Computed properties of GaAlSbAs (Pc)

GaAlSbAs was built from InAlP2 (R3m; itself made from AlP by substitution) by replacing In by Ga, then replacing P by Sb, then making a 2 + 2 superlattice of Sb and As (11-20) planes ({110} on the underlying cubic axes).

PBE: plane-wave DFT (GPAW), gave the structure
HSE06: hybrid DFT (VASP), at the PBE geometry
PET-OMAD-S: machine-learned potential, relaxed for itself
LAK: meta-GGA DFT (VASP), at the PBE geometry

Computing times, on virtual CPUs of a shared server
Method | k-points | One run
PBE (GPAW) | 4×4×3 | 3.4 min on 4 CPUs
LAK (VASP) | 4×4×3 | not given
HSE06 (VASP) | 2×2×2 | not given
PET-OMAD-S | n/a | under 1 s on 1 CPU
One run is the wall time to compute the 16-atom cell from scratch, at fixed geometry with those k-points, plus any analysis of its bands, orbitals and charges, which differs between methods.

The crystal is monoclinic (Pc). Its primitive cell in POSCAR format:
GaAlSbAs
1.0
7.31 0.0138 0
-2.4263 6.897 0
0 0 8.4802
Al As Sb Ga
4 4 4 4
Direct
0.4916 0.5087 0.013
0.5103 0.491 0.4847
0.4916 0.0087 0.237
0.5103 0.991 0.7653
0.1257 0.3755 0.0083
0.1257 0.8755 0.2417
0.6237 0.8744 0.0098
0.6237 0.3744 0.2402
0.1259 0.3759 0.4945
0.1259 0.8759 0.7555
0.623 0.875 0.4931
0.623 0.375 0.7569
0.9928 0.0072 0.0113
0.0069 0.9923 0.4862
0.9928 0.5072 0.2387
0.0069 0.4923 0.7638

At 0 K, PET-OMAD-S finds no imaginary vibration at the zone centre.

Property | Method and value
Band gap (eV) | PBE gives 0.15, HSE06 gives 0.88, LAK gives 0.77
Formation energy (eV/atom) | PBE gives −0.273, PET-OMAD-S gives −0.227
Volume per atom (Å³) | PBE gives 26.74, PET-OMAD-S gives 25.65
Bulk modulus (GPa) | PET-OMAD-S gives 56
Harmonic-mean electron mass (m_e) | LAK gives 0.073

The PBE gap is so narrow that the bands may be crossed or inverted.